Relaxed structures: La3AuAl3Si2

Films of La3AuAl3Si2 with (10-10) faces were cut to different thicknesses. Each has the bulk's composition, and bare surfaces. Indices refer to the conventional cell of the ordered crystal (P-62m). The in-plane lattice was held at the bulk's, and all atoms relaxed.

The (10-10) surface of La3AuAl3Si2 (P-62m), 6.2 Å film, relaxed in r2SCAN:
9
Lattice="7.2935 0 0 0 4.4397 0 0 0 18.2159" pbc="T T F"
La 2.114 0 6.451
Si 0.18 2.22 7.082
Al 4.505 2.22 7.731
Au 3.506 0 9.108
La 6.607 0 9.108
Al 1.816 2.22 9.108
Al 4.505 2.22 10.485
Si 0.18 2.22 11.134
La 2.114 0 11.765

The (10-10) surface of La3AuAl3Si2 (P-62m), 6.2 Å film, relaxed in PBEsol:
9
Lattice="7.197 0 0 0 4.3966 0 0 0 18.2159" pbc="T T F"
La 2.078 0 6.489
Si 0.13 2.198 7.09
Al 4.484 2.198 7.709
Au 3.474 0 9.108
La 6.534 0 9.108
Al 1.798 2.198 9.108
Al 4.484 2.198 10.507
Si 0.13 2.198 11.126
La 2.078 0 11.727

The (10-10) surface of La3AuAl3Si2 (P-62m), 12.5 Å film, relaxed in r2SCAN:
18
Lattice="7.2935 0 0 0 4.4397 0 0 0 24.4485" pbc="T T F"
La 2.343 0 6.366
Si 0.41 2.22 6.93
Al 4.424 2.22 7.633
La 6.62 0 8.789
Al 1.867 2.22 9.003
Au 3.513 0 9.224
Al 4.518 2.22 10.37
Si 7.166 2.22 10.998
La 1.958 0 11.785
La 5.605 0 12.663
Si 3.52 2.22 13.451
Al 0.871 2.22 14.078
Au 7.16 0 15.225
Al 5.514 2.22 15.445
La 2.973 0 15.66
Al 0.778 2.22 16.816
Si 4.057 2.22 17.519
La 5.99 0 18.083

The (10-10) surface of La3AuAl3Si2 (P-62m), 12.5 Å film, relaxed in PBEsol:
18
Lattice="7.197 0 0 0 4.3966 0 0 0 24.4485" pbc="T T F"
La 2.177 0 6.51
Si 0.219 2.198 7.118
Al 4.451 2.198 7.71
La 6.548 0 9.047
Al 1.842 2.198 9.118
Au 3.509 0 9.187
Al 4.412 2.198 10.557
Si 7.191 2.198 11.168
La 2.036 0 11.76
La 5.635 0 12.688
Si 3.593 2.198 13.28
Al 0.814 2.198 13.891
Au 7.108 0 15.262
Al 5.441 2.198 15.331
La 2.95 0 15.401
Al 0.852 2.198 16.739
Si 3.818 2.198 17.33
La 5.776 0 17.939

The (10-10) surface of La3AuAl3Si2 (P-62m), 18.7 Å film, relaxed in r2SCAN:
27
Lattice="7.2935 0 0 0 4.4397 0 0 0 30.6812" pbc="T T F"
La 2.368 0 6.354
Si 0.419 2.22 6.954
Al 4.542 2.22 7.627
La 6.704 0 8.856
Al 1.969 2.22 8.968
Au 3.614 0 9.148
Al 4.56 2.22 10.399
Si 7.227 2.22 11.098
La 2.045 0 11.687
La 5.654 0 12.66
Si 3.559 2.22 13.3
Al 0.682 2.22 13.894
La 2.884 0 15.341
Au 7.096 0 15.341
Al 5.442 2.22 15.341
Al 0.682 2.22 16.787
Si 3.559 2.22 17.382
La 5.654 0 18.021
La 2.045 0 18.994
Si 7.227 2.22 19.583
Al 4.56 2.22 20.282
Au 3.614 0 21.534
Al 1.969 2.22 21.713
La 6.704 0 21.825
Al 4.542 2.22 23.054
Si 0.419 2.22 23.727
La 2.368 0 24.328

The (10-10) surface of La3AuAl3Si2 (P-62m), 18.7 Å film, relaxed in PBEsol:
27
Lattice="7.197 0 0 0 4.3966 0 0 0 30.6812" pbc="T T F"
La 2.215 0 6.498
Si 0.263 2.198 7.103
Al 4.5 2.198 7.715
La 6.586 0 9.034
Al 1.878 2.198 9.111
Au 3.541 0 9.176
Al 4.462 2.198 10.541
Si 7.178 2.198 11.173
La 2.054 0 11.745
La 5.636 0 12.717
Si 3.563 2.198 13.291
Al 0.77 2.198 13.893
La 2.933 0 15.341
Au 7.098 0 15.341
Al 5.432 2.198 15.341
Al 0.77 2.198 16.789
Si 3.563 2.198 17.39
La 5.636 0 17.964
La 2.054 0 18.936
Si 7.178 2.198 19.508
Al 4.462 2.198 20.14
Au 3.541 0 21.505
La 6.586 0 21.647
Al 1.878 2.198 21.571
Al 4.5 2.198 22.966
Si 0.263 2.198 23.578
La 2.215 0 24.183
